Relaxed structures: HfZr3O8

In HfZr3O8, every Zr atom was replaced by Ti or Nb. Each began in the structure of HfZr3O8, and the atoms and the lattice relaxed within its symmetry.

HfZr3O8 (R-3m), unstable to distortion according to a learned potential, relaxed in r2SCAN:
{"group": "R-3m", "cell": {"a": 3.593, "c": 35.208}, "sites": [["Hf", "3a", 0, 0, 0], ["O", "6c", 0, 0, 0.062], ["O", "6c", 0, 0, 0.1876], ["O", "6c", 0, 0, 0.3129], ["O", "6c", 0, 0, 0.4373], ["Zr", "3b", 0, 0, 0.5], ["Zr", "6c", 0, 0, 0.2503]]}

HfTi3O8 (R-3m), unstable to distortion according to a learned potential, relaxed in r2SCAN:
{"group": "R-3m", "cell": {"a": 3.465, "c": 33.244}, "sites": [["Hf", "3a", 0, 0, 0], ["O", "6c", 0, 0, 0.0669], ["O", "6c", 0, 0, 0.1863], ["O", "6c", 0, 0, 0.3099], ["O", "6c", 0, 0, 0.4395], ["Ti", "3b", 0, 0, 0.5], ["Ti", "6c", 0, 0, 0.2467]]}

HfNb3O8 (R-3m), relaxed in r2SCAN:
{"group": "R-3m", "cell": {"a": 3.585, "c": 33.506}, "sites": [["Hf", "3a", 0, 0, 0], ["Nb", "3b", 0, 0, 0.5], ["Nb", "6c", 0, 0, 0.2471], ["O", "6c", 0, 0, 0.0649], ["O", "6c", 0, 0, 0.1852], ["O", "6c", 0, 0, 0.3116], ["O", "6c", 0, 0, 0.4361]]}

HfNb3O8 (R-3m), held on the lattice of HfZr3O8, relaxed in r2SCAN:
{"group": "R-3m", "cell": {"a": 3.593, "c": 35.208}, "sites": [["Hf", "3a", 0, 0, 0], ["Nb", "3b", 0, 0, 0.5], ["Nb", "6c", 0, 0, 0.2482], ["O", "6c", 0, 0, 0.0643], ["O", "6c", 0, 0, 0.1872], ["O", "6c", 0, 0, 0.3117], ["O", "6c", 0, 0, 0.438]]}

HfNb3O8 (R-3m), held on the lattice of HfZr3O8, relaxed in PBEsol:
{"group": "R-3m", "cell": {"a": 3.577, "c": 35.052}, "sites": [["Hf", "3a", 0, 0, 0], ["Nb", "3b", 0, 0, 0.5], ["Nb", "6c", 0, 0, 0.248], ["O", "6c", 0, 0, 0.0645], ["O", "6c", 0, 0, 0.187], ["O", "6c", 0, 0, 0.3114], ["O", "6c", 0, 0, 0.438]]}
